Relaxed structures: Ti4ZnN3

The amount of Al in Ti4ZnN3 was varied, by putting it in place of one Zn atom in cells of 64 and 32 atoms. In each cell the atoms and the lattice relaxed.

Ti4ZnN3 (P63/mmc), relaxed in r2SCAN+D3(BJ)-ATM:
{"group": "P6_3/mmc", "cell": {"a": 2.986, "c": 23.039}, "sites": [["N", "2a", 0, 0, 0], ["N", "4f", "1/3", "2/3", 0.6066], ["Ti", "4e", 0, 0, 0.1549], ["Ti", "4f", "1/3", "2/3", 0.054], ["Zn", "2c", "1/3", "2/3", 0.25]]}

Ti4ZnN3 (P63/mmc), relaxed in HISS:
{"group": "P6_3/mmc", "cell": {"a": 2.969, "c": 23.035}, "sites": [["N", "2a", 0, 0, 0], ["N", "4f", "1/3", "2/3", 0.6058], ["Ti", "4e", 0, 0, 0.1535], ["Ti", "4f", "1/3", "2/3", 0.0538], ["Zn", "2c", "1/3", "2/3", 0.25]]}

Al substituting for Zn in Ti4ZnN3 (P63/mmc), 12.5% Al, relaxed in r2SCAN:
{"group": "P-6m2", "cell": {"a": 5.986, "c": 23.152}, "sites": [["Al", "1a", 0, 0, 0], ["N", "2g", 0, 0, 0.3567], ["N", "2h", "1/3", "2/3", 0.2503], ["N", "2i", "2/3", "1/3", 0.1441], ["N", "6n", 0.0001, 0.5, 0.3567], ["N", "6n", 0.1667, 0.3334, 0.1439], ["N", "6n", 0.3333, 0.1667, 0.2503], ["Ti", "2g", 0, 0, 0.1965], ["Ti", "2h", "1/3", "2/3", 0.0954], ["Ti", "2h", "1/3", "2/3", 0.4048], ["Ti", "2i", "2/3", "1/3", 0.3042], ["Ti", "6n", 0.1667, 0.3334, 0.3043], ["Ti", "6n", 0.3334, 0.1667, 0.4048], ["Ti", "6n", 0.334, 0.167, 0.0959], ["Ti", "6n", 0.5, 0.0001, 0.1963], ["Zn", "1f", "2/3", "1/3", 0.5], ["Zn", "3j", 0.5038, 0.0075, 0], ["Zn", "3k", 0.1666, 0.3332, 0.5]]}

Al substituting for Zn in Ti4ZnN3 (P63/mmc), 12.5% Al, relaxed in PBEsol:
{"group": "P-6m2", "cell": {"a": 5.949, "c": 22.998}, "sites": [["Al", "1a", 0, 0, 0], ["N", "2g", 0, 0, 0.3569], ["N", "2h", "1/3", "2/3", 0.2503], ["N", "2i", "2/3", "1/3", 0.144], ["N", "6n", 0.0001, 0.5, 0.3569], ["N", "6n", 0.1667, 0.3335, 0.1437], ["N", "6n", 0.3333, 0.1667, 0.2503], ["Ti", "2g", 0, 0, 0.1965], ["Ti", "2h", "1/3", "2/3", 0.0956], ["Ti", "2h", "1/3", "2/3", 0.4046], ["Ti", "2i", "2/3", "1/3", 0.3042], ["Ti", "6n", 0.1667, 0.3334, 0.3042], ["Ti", "6n", 0.3334, 0.1667, 0.4045], ["Ti", "6n", 0.3339, 0.167, 0.0962], ["Ti", "6n", 0.5, 0.0001, 0.1964], ["Zn", "1f", "2/3", "1/3", 0.5], ["Zn", "3j", 0.5039, 0.0079, 0], ["Zn", "3k", 0.1666, 0.3332, 0.5]]}

Al substituting for Zn in Ti4ZnN3 (P63/mmc), 12.5% Al, relaxed in r2SCAN+D3(BJ)-ATM:
{"group": "P-6m2", "cell": {"a": 5.969, "c": 23.074}, "sites": [["Al", "1a", 0, 0, 0], ["N", "2g", 0, 0, 0.3568], ["N", "2h", "1/3", "2/3", 0.2503], ["N", "2i", "2/3", "1/3", 0.1441], ["N", "6n", 0.0001, 0.5, 0.3568], ["N", "6n", 0.1667, 0.3334, 0.1438], ["N", "6n", 0.3333, 0.1667, 0.2503], ["Ti", "2g", 0, 0, 0.1964], ["Ti", "2h", "1/3", "2/3", 0.0951], ["Ti", "2h", "1/3", "2/3", 0.4051], ["Ti", "2i", "2/3", "1/3", 0.3043], ["Ti", "6n", 0.1667, 0.3334, 0.3044], ["Ti", "6n", 0.3334, 0.1667, 0.4051], ["Ti", "6n", 0.334, 0.167, 0.0957], ["Ti", "6n", 0.5, 0, 0.1963], ["Zn", "1f", "2/3", "1/3", 0.5], ["Zn", "3j", 0.5038, 0.0076, 0], ["Zn", "3k", 0.1666, 0.3333, 0.5]]}

Al substituting for Zn in Ti4ZnN3 (P63/mmc), 12.5% Al, relaxed in HISS:
{"group": "P-6m2", "cell": {"a": 5.94, "c": 23.026}, "sites": [["Al", "1a", 0, 0, 0], ["N", "2g", 0, 0, 0.3558], ["N", "2h", "1/3", "2/3", 0.2501], ["N", "2i", "2/3", "1/3", 0.1445], ["N", "6n", 0, 0.5, 0.3559], ["N", "6n", 0.1665, 0.333, 0.1443], ["N", "6n", 0.3333, 0.1667, 0.25], ["Ti", "2g", 0, 0, 0.1965], ["Ti", "2h", "1/3", "2/3", 0.0964], ["Ti", "2h", "1/3", "2/3", 0.4035], ["Ti", "2i", "2/3", "1/3", 0.3038], ["Ti", "6n", 0.1667, 0.3334, 0.3039], ["Ti", "6n", 0.3333, 0.1667, 0.4034], ["Ti", "6n", 0.3341, 0.1671, 0.0966], ["Ti", "6n", 0.5001, 0.0003, 0.1962], ["Zn", "1f", "2/3", "1/3", 0.5], ["Zn", "3j", 0.5028, 0.0057, 0], ["Zn", "3k", 0.1666, 0.3333, 0.5]]}

Al substituting for Zn in Ti4ZnN3 (P63/mmc), 12.5% Al, relaxed in HSE06:
{"group": "P-6m2", "cell": {"a": 5.963, "c": 23.103}, "sites": [["Al", "1a", 0, 0, 0], ["N", "2g", 0, 0, 0.3558], ["N", "2h", "1/3", "2/3", 0.25], ["N", "2i", "2/3", "1/3", 0.1445], ["N", "6n", 0, 0.5, 0.3558], ["N", "6n", 0.1665, 0.3331, 0.1443], ["N", "6n", 0.3333, 0.1667, 0.25], ["Ti", "2g", 0, 0, 0.1964], ["Ti", "2h", "1/3", "2/3", 0.0966], ["Ti", "2h", "1/3", "2/3", 0.4034], ["Ti", "2i", "2/3", "1/3", 0.3038], ["Ti", "6n", 0.1667, 0.3334, 0.3039], ["Ti", "6n", 0.3333, 0.1667, 0.4033], ["Ti", "6n", 0.334, 0.167, 0.0967], ["Ti", "6n", 0.5002, 0.0004, 0.1962], ["Zn", "1f", "2/3", "1/3", 0.5], ["Zn", "3j", 0.5026, 0.0052, 0], ["Zn", "3k", 0.1667, 0.3333, 0.5]]}

Al substituting for Zn in Ti4ZnN3 (P63/mmc), 25% Al, relaxed in r2SCAN:
{"group": "P-6m2", "cell": {"a": 2.99, "c": 46.402}, "sites": [["Al", "1a", 0, 0, 0], ["N", "2g", 0, 0, 0.1789], ["N", "2g", 0, 0, 0.3221], ["N", "2h", "1/3", "2/3", 0.0729], ["N", "2h", "1/3", "2/3", 0.4284], ["N", "2i", "2/3", "1/3", 0.1256], ["N", "2i", "2/3", "1/3", 0.3753], ["Ti", "2g", 0, 0, 0.0988], ["Ti", "2g", 0, 0, 0.4022], ["Ti", "2h", "1/3", "2/3", 0.1528], ["Ti", "2h", "1/3", "2/3", 0.3484], ["Ti", "2i", "2/3", "1/3", 0.0481], ["Ti", "2i", "2/3", "1/3", 0.203], ["Ti", "2i", "2/3", "1/3", 0.2981], ["Ti", "2i", "2/3", "1/3", 0.4524], ["Zn", "1b", 0, 0, 0.5], ["Zn", "2h", "1/3", "2/3", 0.2505]]}

Al substituting for Zn in Ti4ZnN3 (P63/mmc), 25% Al, relaxed in PBEsol:
{"group": "P-6m2", "cell": {"a": 2.971, "c": 46.094}, "sites": [["Al", "1a", 0, 0, 0], ["N", "2g", 0, 0, 0.1791], ["N", "2g", 0, 0, 0.3221], ["N", "2h", "1/3", "2/3", 0.0728], ["N", "2h", "1/3", "2/3", 0.4285], ["N", "2i", "2/3", "1/3", 0.1257], ["N", "2i", "2/3", "1/3", 0.3753], ["Ti", "2g", 0, 0, 0.0989], ["Ti", "2g", 0, 0, 0.4022], ["Ti", "2h", "1/3", "2/3", 0.1529], ["Ti", "2h", "1/3", "2/3", 0.3484], ["Ti", "2i", "2/3", "1/3", 0.0483], ["Ti", "2i", "2/3", "1/3", 0.2029], ["Ti", "2i", "2/3", "1/3", 0.2983], ["Ti", "2i", "2/3", "1/3", 0.4523], ["Zn", "1b", 0, 0, 0.5], ["Zn", "2h", "1/3", "2/3", 0.2506]]}

Al substituting for Zn in Ti4ZnN3 (P63/mmc), 25% Al, relaxed in r2SCAN+D3(BJ)-ATM:
{"group": "P-6m2", "cell": {"a": 2.981, "c": 46.25}, "sites": [["Al", "1a", 0, 0, 0], ["N", "2g", 0, 0, 0.179], ["N", "2g", 0, 0, 0.3221], ["N", "2h", "1/3", "2/3", 0.0728], ["N", "2h", "1/3", "2/3", 0.4285], ["N", "2i", "2/3", "1/3", 0.1257], ["N", "2i", "2/3", "1/3", 0.3753], ["Ti", "2g", 0, 0, 0.0988], ["Ti", "2g", 0, 0, 0.4022], ["Ti", "2h", "1/3", "2/3", 0.1529], ["Ti", "2h", "1/3", "2/3", 0.3483], ["Ti", "2i", "2/3", "1/3", 0.048], ["Ti", "2i", "2/3", "1/3", 0.2031], ["Ti", "2i", "2/3", "1/3", 0.298], ["Ti", "2i", "2/3", "1/3", 0.4526], ["Zn", "1b", 0, 0, 0.5], ["Zn", "2h", "1/3", "2/3", 0.2506]]}

Al substituting for Zn in Ti4ZnN3 (P63/mmc), 25% Al, relaxed in HISS:
{"group": "P-6m2", "cell": {"a": 2.964, "c": 46.18}, "sites": [["Al", "1a", 0, 0, 0], ["N", "2g", 0, 0, 0.1782], ["N", "2g", 0, 0, 0.3223], ["N", "2h", "1/3", "2/3", 0.0727], ["N", "2h", "1/3", "2/3", 0.4279], ["N", "2i", "2/3", "1/3", 0.1251], ["N", "2i", "2/3", "1/3", 0.3751], ["Ti", "2g", 0, 0, 0.0983], ["Ti", "2g", 0, 0, 0.402], ["Ti", "2h", "1/3", "2/3", 0.1523], ["Ti", "2h", "1/3", "2/3", 0.3483], ["Ti", "2i", "2/3", "1/3", 0.0479], ["Ti", "2i", "2/3", "1/3", 0.2021], ["Ti", "2i", "2/3", "1/3", 0.2984], ["Ti", "2i", "2/3", "1/3", 0.4518], ["Zn", "1b", 0, 0, 0.5], ["Zn", "2h", "1/3", "2/3", 0.2503]]}

Al substituting for Zn in Ti4ZnN3 (P63/mmc), 25% Al, relaxed in HSE06:
{"group": "P-6m2", "cell": {"a": 2.975, "c": 46.345}, "sites": [["Al", "1a", 0, 0, 0], ["N", "2g", 0, 0, 0.1781], ["N", "2g", 0, 0, 0.3223], ["N", "2h", "1/3", "2/3", 0.0726], ["N", "2h", "1/3", "2/3", 0.4279], ["N", "2i", "2/3", "1/3", 0.1251], ["N", "2i", "2/3", "1/3", 0.3751], ["Ti", "2g", 0, 0, 0.0983], ["Ti", "2g", 0, 0, 0.402], ["Ti", "2h", "1/3", "2/3", 0.1522], ["Ti", "2h", "1/3", "2/3", 0.3483], ["Ti", "2i", "2/3", "1/3", 0.0479], ["Ti", "2i", "2/3", "1/3", 0.202], ["Ti", "2i", "2/3", "1/3", 0.2985], ["Ti", "2i", "2/3", "1/3", 0.4517], ["Zn", "1b", 0, 0, 0.5], ["Zn", "2h", "1/3", "2/3", 0.2502]]}
